Crystal record: Hf4CF3 (Pm-3m)

Hf4CF3 was built from Hf4CN3 (Pm-3m) by replacing N by F.

We optimised the atoms and lattice with plane-wave PBEsol in our DFT code, keeping the symmetry. For comparison we relaxed it with the hybrid HSE06 (our DFT code), the machine-learned potential SevenNet-l3i5 and MS0 (VASP).

Computing times, on virtual CPUs of a shared AMD EPYC server
Method | k-points | One run
PBEsol (our DFT code) | 9×9×9 | 20 s on 1 CPU
r2SCAN (our DFT code) | 9×9×9 | 34 s on 1 CPU
MS0 (VASP) | 9×9×9 | not given
HSE06 (our DFT code) | 7×7×7 | 38 s on 6 CPUs
SevenNet-l3i5 | n/a | under 1 s on 1 CPU
One run is the wall time to compute the 8-atom cell from scratch, at fixed geometry with those k-points, plus any analysis of its bands, orbitals and charges, which differs between methods.

A machine-learned potential finds that this structure, once disturbed, distorts and gains at least 640 meV per atom. PBEsol: This metal's shear constants change too much with the k-mesh or smearing to give. The formation energy's elemental references include diamond-cubic C. HSE06 tends to make a metal's bands too wide and its moments too large, so a GGA is often nearer to measurement. MS0 is the first meta-GGA “made simple”. The density of states is a broadened average over interpolated bands, and can be 20% or more from the value at the Fermi level itself.

Formation energy (eV/atom): PBEsol gives −1.009, HSE06 gives −0.915, SevenNet-l3i5 gives −1.307, MS0 gives −0.893
Volume per atom (Å³): PBEsol gives 13.26, HSE06 gives 13.52, SevenNet-l3i5 gives 12.97, MS0 gives 13.24
Bulk modulus (GPa): SevenNet-l3i5 gives 171
Density of states at E_F (states/eV per atom): PBEsol gives 0.56, HSE06 gives 0.39, MS0 gives 0.52
Highest phonon at Γ (cm⁻¹): PBEsol gives 428, HSE06 gives 434, SevenNet-l3i5 gives 514

It has no band gap in PBEsol, and the states at the Fermi level are mainly Hf d. It has none in HSE06 either.

At 0 K, PBEsol finds it unstable, with imaginary vibration at the zone centre (down to 240i cm⁻¹).

Cubic, Pm-3m (No. 221), with a = 4.734 Å
C 1b (1/2, 1/2, 1/2)
F 3d (0, 0, 1/2)
Hf 1a (0, 0, 0), 3c (0, 1/2, 1/2)